Relaxed structures: ScSi2NbO8

In ScSi2NbO8, one Si atom in 6 (site 2 of 2) was replaced by Ga or In. All runs used one cell of 36 atoms, in which the atoms and the lattice relaxed.

Ga substituting for Si (site 2 of 2) in ScSi2NbO8 (I-4m2), 1 in 6, spin-polarized, relaxed in PBE (VASP):
{"group": "I-4m2", "cell": {"a": 6.551, "c": 18.249}, "sites": [["Ga", "2b", 0, 0, 0.5], ["Nb", "2c", 0, 0.5, 0.25], ["Nb", "4f", 0, 0.5, 0.588], ["O", "8i", 0, 0.192, 0.8898], ["O", "8i", 0, 0.194, 0.2254], ["O", "8i", 0, 0.2083, 0.5655], ["O", "8i", 0, 0.3163, 0.0219], ["O", "8i", 0, 0.3164, 0.6902], ["O", "8i", 0, 0.3192, 0.3541], ["Sc", "2a", 0, 0, 0], ["Sc", "4e", 0, 0, 0.3339], ["Si", "2d", 0, 0.5, 0.75], ["Si", "4e", 0, 0, 0.1678], ["Si", "4f", 0, 0.5, 0.083]]}

In substituting for Si (site 2 of 2) in ScSi2NbO8 (I-4m2), 1 in 6, relaxed in PBE (VASP):
{"group": "I-4m2", "cell": {"a": 6.541, "c": 18.958}, "sites": [["In", "2b", 0, 0, 0.5], ["Nb", "2c", 0, 0.5, 0.25], ["Nb", "4f", 0, 0.5, 0.5996], ["O", "8i", 0, 0.1936, 0.2254], ["O", "8i", 0, 0.1939, 0.8859], ["O", "8i", 0, 0.2197, 0.5726], ["O", "8i", 0, 0.3093, 0.0303], ["O", "8i", 0, 0.315, 0.6936], ["O", "8i", 0, 0.3184, 0.3516], ["Sc", "2a", 0, 0, 0], ["Sc", "4e", 0, 0, 0.3306], ["Si", "2d", 0, 0.5, 0.75], ["Si", "4e", 0, 0, 0.169], ["Si", "4f", 0, 0.5, 0.0866]]}
